Relaxed structures: LaCo2Ge2

In LaCo2Ge2, every La atom was replaced by Sr or Y. Each began in the structure of LaCo2Ge2, and the atoms and the lattice relaxed within its symmetry.

LaCo2Ge2 (I4/mmm), relaxed in PBEsol (VASP):
{"group": "I4/mmm", "cell": {"a": 4.01, "c": 10.287}, "sites": [["Co", "4d", 0, 0.5, 0.25], ["Ge", "4e", 0, 0, 0.3649], ["La", "2a", 0, 0, 0]]}

LaCo2Ge2 (I4/mmm), relaxed in SCAN (VASP):
{"group": "I4/mmm", "cell": {"a": 4.002, "c": 10.424}, "sites": [["Co", "4d", 0, 0.5, 0.25], ["Ge", "4e", 0, 0, 0.3626], ["La", "2a", 0, 0, 0]]}

SrCo2Ge2 (I4/mmm), relaxed in PBEsol (VASP):
{"group": "I4/mmm", "cell": {"a": 3.975, "c": 10.714}, "sites": [["Co", "4d", 0, 0.5, 0.25], ["Ge", "4e", 0, 0, 0.3607], ["Sr", "2a", 0, 0, 0]]}

SrCo2Ge2 (I4/mmm), relaxed in PBE (GPAW):
{"group": "I4/mmm", "cell": {"a": 4.038, "c": 10.936}, "sites": [["Co", "4d", 0, 0.5, 0.25], ["Ge", "4e", 0, 0, 0.3596], ["Sr", "2a", 0, 0, 0]]}

YCo2Ge2 (I4/mmm), relaxed in PBEsol (VASP):
{"group": "I4/mmm", "cell": {"a": 3.904, "c": 10.007}, "sites": [["Co", "4d", 0, 0.5, 0.25], ["Ge", "4e", 0, 0, 0.3722], ["Y", "2a", 0, 0, 0]]}

YCo2Ge2 (I4/mmm), relaxed in PBE (GPAW):
{"group": "I4/mmm", "cell": {"a": 3.959, "c": 10.147}, "sites": [["Co", "4d", 0, 0.5, 0.25], ["Ge", "4e", 0, 0, 0.3723], ["Y", "2a", 0, 0, 0]]}

YCo2Ge2 (I4/mmm), relaxed in SCAN (VASP):
{"group": "I4/mmm", "cell": {"a": 3.906, "c": 10.019}, "sites": [["Co", "4d", 0, 0.5, 0.25], ["Ge", "4e", 0, 0, 0.3707], ["Y", "2a", 0, 0, 0]]}

YCo2Ge2 (I4/mmm), relaxed in LDA (CP2K):
{"group": "I4/mmm", "cell": {"a": 3.868, "c": 9.871}, "sites": [["Co", "4d", 0, 0.5, 0.25], ["Ge", "4e", 0, 0, 0.372], ["Y", "2a", 0, 0, 0]]}

SrCo2Ge2 (I4/mmm), held on the lattice of LaCo2Ge2, relaxed in PBEsol (VASP):
{"group": "I4/mmm", "cell": {"a": 4.01, "c": 10.287}, "sites": [["Co", "4d", 0, 0.5, 0.25], ["Ge", "4e", 0, 0, 0.3628], ["Sr", "2a", 0, 0, 0]]}

SrCo2Ge2 (I4/mmm), held on the lattice of LaCo2Ge2, relaxed in PBE (GPAW):
{"group": "I4/mmm", "cell": {"a": 4.068, "c": 10.454}, "sites": [["Co", "4d", 0, 0.5, 0.25], ["Ge", "4e", 0, 0, 0.3624], ["Sr", "2a", 0, 0, 0]]}
